Relaxed structures: W4S5SeTe2

The amount of Ta in W4S5SeTe2 was varied, by putting it in place of one W atom (site 2 of 4) in cells of 24 and 12 atoms. In each cell the atoms and the lattice relaxed.

W4S5SeTe2 (Cm), relaxed in rev-vdW-DF2 (VASP):
{"group": "Cm", "cell": {"a": 26.499, "b": 3.273, "c": 5.668, "beta": 102.34}, "sites": [["S", "2a", 0.1935, 0, 0.8603], ["S", "2a", 0.1936, 0.5, 0.3603], ["S", "2a", 0.3095, 0.5, 0.1421], ["S", "2a", 0.3108, 0, 0.6446], ["S", "2a", 0.4292, 0.5, 0.2624], ["Se", "2a", 0.4354, 0, 0.7685], ["Te", "2a", 0.0594, 0.5, 0.2269], ["Te", "2a", 0.0597, 0, 0.726], ["W", "2a", 0.1349, 0.5, 0.9687], ["W", "2a", 0.135, 0, 0.4681], ["W", "2a", 0.3695, 0.5, 0.5326], ["W", "2a", 0.3696, 0, 0.0395]]}

Ta substituting for W (site 2 of 4) in W4S5SeTe2 (Cm), 12.5% Ta, relaxed in r2SCAN+D3(BJ) (VASP):
24
Lattice="-1.1843 -3.2956 5.5821 1.1843 -3.2955 -5.582 11.9232 1.6478 5.4539" pbc="T T T"
S 2.561 -3.317 -3.331
W 3.673 -3.299 -1.186
Se 1.825 -4.943 -0.605
Se 1.84 -1.648 -0.578
S 8.075 -3.296 -0.228
S 4.91 -1.648 0.077
W 9.322 -1.648 1.009
Ta 3.078 -4.944 1.649
W 3.071 -1.648 1.655
S 1.377 -3.274 2.251
S 7.485 -4.943 2.565
S 7.484 -1.648 2.566
S 4.376 -3.273 2.886
S 4.376 -0.023 2.886
Te 10.812 -1.647 3.267
W 8.735 -3.295 3.803
W 8.734 0 3.803
W 2.489 -3.293 4.396
S 6.891 -3.294 5.354
S 3.753 -1.648 5.635
Te 10.222 -3.296 6.066
Te 10.222 0 6.066
W 8.139 -1.648 6.591
Te 9.628 -1.648 8.849

Ta substituting for W (site 2 of 4) in W4S5SeTe2 (Cm), 12.5% Ta, relaxed in rev-vdW-DF2 (VASP):
24
Lattice="-1.1854 -3.2988 5.5874 1.1852 -3.2987 -5.5874 11.9159 1.6498 5.4555" pbc="T T T"
S 2.54 -3.321 -3.338
W 3.669 -3.304 -1.189
Se 1.799 -4.948 -0.61
Se 1.816 -1.65 -0.584
S 8.057 -3.299 -0.233
S 4.919 -1.65 0.078
W 9.319 -1.648 1.007
Ta 3.071 -4.949 1.648
W 3.065 -1.65 1.656
S 1.355 -3.278 2.249
S 7.468 -4.947 2.563
S 7.467 -1.649 2.564
S 4.384 -3.277 2.89
S 4.384 -0.023 2.89
Te 10.831 -1.648 3.271
W 8.732 -3.298 3.804
W 8.731 0.001 3.805
W 2.483 -3.295 4.399
S 6.872 -3.297 5.354
S 3.762 -1.65 5.642
Te 10.242 -3.298 6.074
Te 10.241 0.001 6.074
W 8.136 -1.648 6.594
Te 9.646 -1.649 8.859

Ta substituting for W (site 2 of 4) in W4S5SeTe2 (Cm), 25% Ta, relaxed in r2SCAN+D3(BJ) (VASP):
12
Lattice="0 3.3201 0 -1.191 0 5.6142 11.8954 -1.6601 5.4651" pbc="T T T"
Ta 3.055 1.66 1.684
S 1.345 0 2.266
S 4.371 0 2.912
W 2.468 0 4.401
Se 0.637 1.66 5.01
S 6.886 0 5.372
S 3.714 1.66 5.66
Te 10.2 0 6.079
W 8.123 1.66 6.611
S 6.293 1.66 8.181
Te 9.603 1.66 8.879
W 7.531 0 9.421

Ta substituting for W (site 2 of 4) in W4S5SeTe2 (Cm), 25% Ta, relaxed in rev-vdW-DF2 (VASP):
12
Lattice="0 3.3223 0 -1.1919 0 5.6185 11.8802 -1.6611 5.4641" pbc="T T T"
Ta 3.047 1.661 1.678
S 1.322 0 2.263
S 4.375 0 2.915
W 2.459 0 4.405
Se 0.607 1.661 5.008
S 6.862 0 5.37
S 3.721 1.661 5.664
Te 10.214 0 6.086
W 8.114 1.661 6.613
S 6.269 1.661 8.181
Te 9.616 1.661 8.886
W 7.522 0 9.425
